Relaxed structures: Ba3Ta2O8

In Ba3Ta2O8, every Ta atom was replaced by P or As. Each began in the structure of Ba3Ta2O8, and the atoms and the lattice relaxed within its symmetry.

Ba3As2O8 (R-3m), held on the lattice of Ba3Ta2O8, relaxed in r2SCAN:
{"group": "R-3m", "cell": {"a": 6.074, "c": 21.341}, "sites": [["As", "6c", 0, 0, 0.4066], ["Ba", "3a", 0, 0, 0], ["Ba", "6c", 0, 0, 0.2075], ["O", "6c", 0, 0, 0.3273], ["O", "18h", 0.0254, 0.5127, 0.2342]]}

Ba3As2O8 (R-3m), held on the lattice of Ba3Ta2O8, relaxed in PBEsol:
{"group": "R-3m", "cell": {"a": 6.026, "c": 21.16}, "sites": [["As", "6c", 0, 0, 0.4067], ["Ba", "3a", 0, 0, 0], ["Ba", "6c", 0, 0, 0.2069], ["O", "6c", 0, 0, 0.3263], ["O", "18h", 0.0211, 0.5105, 0.2337]]}
